Relaxed structures: MgTi2C

In MgTi2C, one C atom in 7 was replaced by N or P. All runs used one cell of 28 atoms, in which the atoms and the lattice relaxed.

MgTi2C (R3m), relaxed in r2SCAN+D3(BJ):
{"group": "R3m", "cell": {"a": 3.076, "c": 22.202}, "sites": [["C", "3a", 0, 0, 0.8334], ["Mg", "3a", 0, 0, 0.0001], ["Ti", "3a", 0, 0, 0.2172], ["Ti", "3a", 0, 0, 0.4497]]}

N substituting for C in MgTi2C (R3m), 1 in 7, relaxed in r2SCAN:
{"group": "R3", "cell": {"a": 8.166, "c": 22.315}, "sites": [["C", "9b", 0.0481, 0.239, 0.5001], ["C", "9b", 0.1426, 0.7148, 0.8333], ["Mg", "3a", 0, 0, 0.9996], ["Mg", "9b", 0.0473, 0.2381, 0.667], ["Mg", "9b", 0.1426, 0.7146, 0.0001], ["N", "3a", 0, 0, 0.8329], ["Ti", "3a", 0, 0, 0.2168], ["Ti", "3a", 0, 0, 0.4501], ["Ti", "9b", 0.0472, 0.2355, 0.8831], ["Ti", "9b", 0.0478, 0.2382, 0.1167], ["Ti", "9b", 0.1429, 0.7144, 0.2169], ["Ti", "9b", 0.1445, 0.7141, 0.4504]]}

N substituting for C in MgTi2C (R3m), 1 in 7, relaxed in PBEsol:
{"group": "R3", "cell": {"a": 8.117, "c": 22.119}, "sites": [["C", "9b", 0.0481, 0.2388, 0.5001], ["C", "9b", 0.1426, 0.7147, 0.8334], ["Mg", "3a", 0, 0, 0.9996], ["Mg", "9b", 0.0474, 0.2382, 0.6669], ["Mg", "9b", 0.1426, 0.7145, 0], ["N", "3a", 0, 0, 0.8329], ["Ti", "3a", 0, 0, 0.2169], ["Ti", "3a", 0, 0, 0.4501], ["Ti", "9b", 0.0472, 0.2355, 0.8831], ["Ti", "9b", 0.0478, 0.2382, 0.1167], ["Ti", "9b", 0.143, 0.7145, 0.217], ["Ti", "9b", 0.1445, 0.714, 0.4505]]}

N substituting for C in MgTi2C (R3m), 1 in 7, relaxed in r2SCAN+D3(BJ):
{"group": "R3", "cell": {"a": 8.119, "c": 22.125}, "sites": [["C", "9b", 0.0482, 0.8093, 0.8333], ["C", "9b", 0.1425, 0.4277, 0.1665], ["Mg", "3a", 0, 0, 0.0004], ["Mg", "9b", 0.0479, 0.8093, 0.6666], ["Mg", "9b", 0.1425, 0.4285, 0.9997], ["N", "3a", 0, 0, 0.1671], ["Ti", "3a", 0, 0, 0.5504], ["Ti", "3a", 0, 0, 0.7827], ["Ti", "9b", 0.0474, 0.8111, 0.2168], ["Ti", "9b", 0.0478, 0.8096, 0.4492], ["Ti", "9b", 0.1429, 0.4284, 0.5505], ["Ti", "9b", 0.1451, 0.4312, 0.7831]]}

N substituting for C in MgTi2C (R3m), 1 in 7, relaxed in HSE06:
{"group": "R3", "cell": {"a": 8.12, "c": 22.279}, "sites": [["C", "9b", 0.0482, 0.8092, 0.8334], ["C", "9b", 0.1425, 0.4277, 0.1666], ["Mg", "3a", 0, 0, 0.0006], ["Mg", "9b", 0.0479, 0.8093, 0.6666], ["Mg", "9b", 0.1426, 0.4287, 0.9996], ["N", "3a", 0, 0, 0.1671], ["Ti", "3a", 0, 0, 0.5496], ["Ti", "3a", 0, 0, 0.7834], ["Ti", "9b", 0.0475, 0.811, 0.216], ["Ti", "9b", 0.0477, 0.8096, 0.4499], ["Ti", "9b", 0.1429, 0.4284, 0.5498], ["Ti", "9b", 0.145, 0.431, 0.7838]]}

P substituting for C in MgTi2C (R3m), 1 in 7, relaxed in r2SCAN:
{"group": "R3", "cell": {"a": 8.324, "c": 22.365}, "sites": [["C", "9b", 0.0463, 0.8107, 0.834], ["C", "9b", 0.1437, 0.4318, 0.1669], ["Mg", "3a", 0, 0, 0.0021], ["Mg", "9b", 0.0462, 0.8108, 0.6668], ["Mg", "9b", 0.1444, 0.4299, 0.9991], ["P", "3a", 0, 0, 0.1638], ["Ti", "3a", 0, 0, 0.5495], ["Ti", "3a", 0, 0, 0.7843], ["Ti", "9b", 0.0483, 0.8108, 0.4499], ["Ti", "9b", 0.0519, 0.7918, 0.2183], ["Ti", "9b", 0.1194, 0.4002, 0.7809], ["Ti", "9b", 0.1452, 0.4289, 0.5503]]}

P substituting for C in MgTi2C (R3m), 1 in 7, relaxed in PBEsol:
{"group": "R3", "cell": {"a": 8.275, "c": 22.139}, "sites": [["C", "9b", 0.0449, 0.2345, 0.4998], ["C", "9b", 0.1441, 0.7128, 0.8327], ["Mg", "3a", 0, 0, 0.9971], ["Mg", "9b", 0.0475, 0.2364, 0.6677], ["Mg", "9b", 0.1442, 0.7129, 0.9998], ["P", "3a", 0, 0, 0.8363], ["Ti", "3a", 0, 0, 0.2157], ["Ti", "3a", 0, 0, 0.4505], ["Ti", "9b", 0.0494, 0.238, 0.1162], ["Ti", "9b", 0.0528, 0.2669, 0.886], ["Ti", "9b", 0.1251, 0.7188, 0.4483], ["Ti", "9b", 0.1435, 0.7145, 0.2169]]}

P substituting for C in MgTi2C (R3m), 1 in 7, relaxed in r2SCAN+D3(BJ):
{"group": "R3", "cell": {"a": 8.275, "c": 22.168}, "sites": [["C", "9b", 0.0464, 0.8106, 0.834], ["C", "9b", 0.1436, 0.4318, 0.1669], ["Mg", "3a", 0, 0, 0.0022], ["Mg", "9b", 0.0457, 0.8108, 0.6668], ["Mg", "9b", 0.1446, 0.4301, 0.999], ["P", "3a", 0, 0, 0.1635], ["Ti", "3a", 0, 0, 0.55], ["Ti", "3a", 0, 0, 0.7839], ["Ti", "9b", 0.0479, 0.8105, 0.4494], ["Ti", "9b", 0.0519, 0.7924, 0.2188], ["Ti", "9b", 0.1193, 0.4001, 0.7802], ["Ti", "9b", 0.1451, 0.4289, 0.5509]]}

P substituting for C in MgTi2C (R3m), 1 in 7, relaxed in HSE06:
{"group": "R3", "cell": {"a": 8.277, "c": 22.326}, "sites": [["C", "9b", 0.0454, 0.2352, 0.4996], ["C", "9b", 0.1439, 0.7132, 0.8329], ["Mg", "3a", 0, 0, 0.9982], ["Mg", "9b", 0.0476, 0.2367, 0.6674], ["Mg", "9b", 0.1437, 0.7129, 0.9998], ["P", "3a", 0, 0, 0.8361], ["Ti", "3a", 0, 0, 0.2156], ["Ti", "3a", 0, 0, 0.4507], ["Ti", "9b", 0.0499, 0.2373, 0.1166], ["Ti", "9b", 0.0523, 0.2663, 0.8856], ["Ti", "9b", 0.1249, 0.7184, 0.4486], ["Ti", "9b", 0.1448, 0.715, 0.2166]]}
